Monoclinic Na4PbO3 from first principles

This crystal was modelled from Na4SnO3 (Cc) by replacing Sn by Pb.

How was it computed?
The geometry is from r2SCAN (VASP, 520 eV cutoff) under symmetry constraints. Single-point runs followed with the hybrid PBEsol0 (VASP). Values from PBEsol (GPAW) follow a separate relaxation.

Computing times, on virtual CPUs of a shared AMD EPYC server
Method | k-points | One run
r2SCAN (VASP) | 5×5×5 | not given
r2SCAN (GPAW) | 5×5×5 | 23 min on 8 CPUs
PBEsol (GPAW) | 5×5×5 | 6.5 min on 8 CPUs
r2SCAN+D3(BJ) (VASP) | 5×5×5 | not given
PBEsol0 (VASP) | 3×3×3 | not given
One run is the wall time to compute the 16-atom cell from scratch, at fixed geometry with those k-points, plus any analysis of its bands, orbitals and charges, which differs between methods.

The PBEsol0 k-mesh misses a band edge, which was reached by a step of 0.19 eV along the r2SCAN bands. Spin-orbit coupling is left out of the properties listed below, though the crystal holds Pb.

Where are the atoms?
data_Na4PbO3
_symmetry_space_group_name_H-M 'Cc'
_symmetry_Int_Tables_number 9
_cell_length_a 5.846
_cell_length_b 16.72
_cell_length_c 5.922
_cell_angle_alpha 90
_cell_angle_beta 109.37
_cell_angle_gamma 90
loop_
_atom_site_label
_atom_site_fract_x
_atom_site_fract_y
_atom_site_fract_z
O1 0.286 0.3353 0.4821
O2 0.2472 0.4359 0.0108
O3 0.2364 0.0594 0.9651
Na1 0.0091 0.4666 0.2517
Na2 0.4914 0.5414 0.211
Na3 0.0423 0.6351 0.1926
Na4 0.4984 0.2463 0.7507
Pb1 0.4952 0.3531 0.2435

What does the calculation predict?
Property | Method and value
Band gap (eV) | r2SCAN gives 2.43, PBEsol0 gives 3.68, PBEsol gives 2.10
Formation energy (eV/atom) | r2SCAN gives −1.445, PBEsol gives −1.278
Volume per atom (Å³) | r2SCAN gives 17.07, PBEsol gives 17.23
Harmonic-mean electron mass (m_e) | r2SCAN gives 1.540, PBEsol gives 1.525

In r2SCAN the gap is indirect; the valence edge is mainly O p.

What is known of its stability?
At 0 K, the machine-learned potential MACE-MPA-0 finds no imaginary vibration in a supercell of 32 atoms.